Orthorhombic Ca2Mg2AsS2Cl from first principles

Ca2Mg2AsS2Cl was modelled from Ca4AsSe2Cl (I4/mmm) by replacing 50% of the Ca by Mg in an ordered pattern, then replacing Se by S.

Our DFT code relaxed the cell in r2SCAN, with our DFT code's soft PAW datasets, plane waves to 500 eV, Gaussian smearing of 0.02 eV. A copy was also relaxed with the hybrid HSE06 (our DFT code), PBEsol (our DFT code) and the machine-learned potential PET-MAD-S 1.6.

Computing times, on virtual CPUs of a shared AMD EPYC server
Method | k-points | One run
r2SCAN (our DFT code) | 6×6×6 | 86 s on 1 CPU
PBEsol (our DFT code) | 6×6×6 | 43 s on 1 CPU
r2SCAN+D3(BJ) (our DFT code) | 6×6×6 | 84 s on 1 CPU
HSE06 (our DFT code) | 3×3×3 | 58 s on 1 CPU
HSE03 (VASP) | 3×3×3 | not given
PET-MAD-S 1.6 | n/a | under 1 s on 1 CPU
One run is the wall time to compute the 8-atom cell from scratch, at fixed geometry with those k-points, plus any analysis of its bands, orbitals and charges, which differs between methods. Semilocal runs correct the energies, forces and stresses of HSE06 (our DFT code) and HSE03 (VASP) for a coarse k-mesh, and a single run's time leaves them out.

The formation energy's elemental references include the S8 molecule. The HSE06 k-mesh is coarse, which can put its gap about 0.05 eV off.

Band gap (eV): r2SCAN gives 2.29, HSE06 gives 2.63, PBEsol gives 1.74
Formation energy (eV/atom): r2SCAN gives −1.765, HSE06 gives −1.645, PBEsol gives −1.558, PET-MAD-S 1.6 gives −1.783
Volume per atom (Å³): r2SCAN gives 21.84, HSE06 gives 21.89, PBEsol gives 21.31, PET-MAD-S 1.6 gives 21.85
Harmonic-mean electron mass (m_e): r2SCAN gives 0.482, HSE06 gives 0.250
Harmonic-mean hole mass (m_e): r2SCAN gives 0.60, HSE06 gives 0.58, PBEsol gives 0.53
Long-wavelength refractive index: r2SCAN gives 2.31, PBEsol gives 2.49

In r2SCAN the gap is direct; the valence edge is mainly As p; the conduction edge is mainly Ca d.

At 0 K, r2SCAN finds it unstable, with imaginary vibration at the zone centre (down to 90i cm⁻¹).

The crystal is orthorhombic (Imm2). Its primitive cell in extended XYZ format, in Å:
8
Lattice="-2.8444 2.7397 5.6058 2.8444 -2.7397 5.6058 2.8444 2.7397 -5.6058" pbc="T T T"
Cl 0 0 5.514
Mg 2.844 0 5.595
Mg 0 0 2.634
Ca 2.844 0 0.022
Ca 0 0 8.517
As 0 0 0.102
S 0 2.74 2.723
S 2.844 0 2.923